Hexagonal ZnWN2 from first principles

The starting structure is a calculated one from the Open Quantum Materials Database.

r2SCAN: meta-GGA DFT (our DFT code), gave the structure
HSE06: hybrid DFT (our DFT code), relaxed for itself
PBEsol: plane-wave DFT (our DFT code), relaxed for itself

Computing times, on virtual CPUs of a shared AMD EPYC server
Method | k-points | One run
r2SCAN (our DFT code) | 15×15×4 | 38 s on 1 CPU
PBEsol (our DFT code) | 15×15×4 | 23 s on 1 CPU
TASK (VASP) | 15×15×4 | not given
r2SCAN+SOC (our DFT code) | 15×15×4 | 58 s on 1 CPU
DSH+SOC (our DFT code) | 9×9×2 | 2.2 min on 6 CPUs
HSE06 (our DFT code) | 14×14×4 | 20 s on 8 CPUs
RPA@r2SCAN (VASP) | n/a | not given
One run is the wall time to compute the 8-atom cell from scratch, at fixed geometry with those k-points, plus any analysis of its bands, orbitals and charges, which differs between methods. One run of DSH+SOC (our DFT code) leaves out the run for its permittivity. The RPA's time for a cell covers about twenty starts of its program, on the primitive cell and several k-meshes, which count as one run.

Spin-orbit coupling is left out of the properties listed below, though the crystal holds W.

Property | r2SCAN | HSE06 | PBEsol
Band gap (eV) | 0.50 | 0.91 | 0.24
Formation energy (eV/atom) | −0.412 | −0.315 | −0.409
Volume per atom (Å³) | 9.83 | 9.76 | 9.74
Bulk modulus (GPa) | 289 | 297 | 286
Harmonic-mean electron mass (m_e) | 0.459 | 0.438 | n/a
Harmonic-mean hole mass (m_e) | 0.65 | 0.56 | n/a

In r2SCAN the gap is indirect; the valence edge is mainly W d and N p; the conduction edge is mainly W d and Zn s. Local-orbital PBEsol in the program SIESTA disagrees on the formation energy, giving −0.671 eV/atom. The machine-learned potential MACE-MPA-0 disagrees on the formation energy, giving −0.151 eV/atom.

At 0 K, PBEsol finds no imaginary vibration at the zone centre, though the machine-learned potential MACE-MPA-0 finds it unstable, with imaginary vibration at the zone centre (down to 73i cm⁻¹). The RPA's numerical error is about 5 meV per atom in a crystal with a clear gap and 15 in one without, or at times three times that, so it doesn't resolve smaller differences. In RPA@r2SCAN (VASP), at the r2SCAN geometry, this crystal's formation energy from the elements is −0.369 eV/atom.

{"space_group": "P63/mmc (No. 194)", "abc_angstrom": [2.904, 2.904, 10.767], "angles": [90, 90, 120], "sites": [["N", "4f", 0.6667, 0.3333, 0.1294], ["Zn", "2a", 0, 0, 0], ["W", "2c", 0.3333, 0.6667, 0.25]]}

Zn has 6 N at 2.18 Å; W has 6 N at 2.12 Å.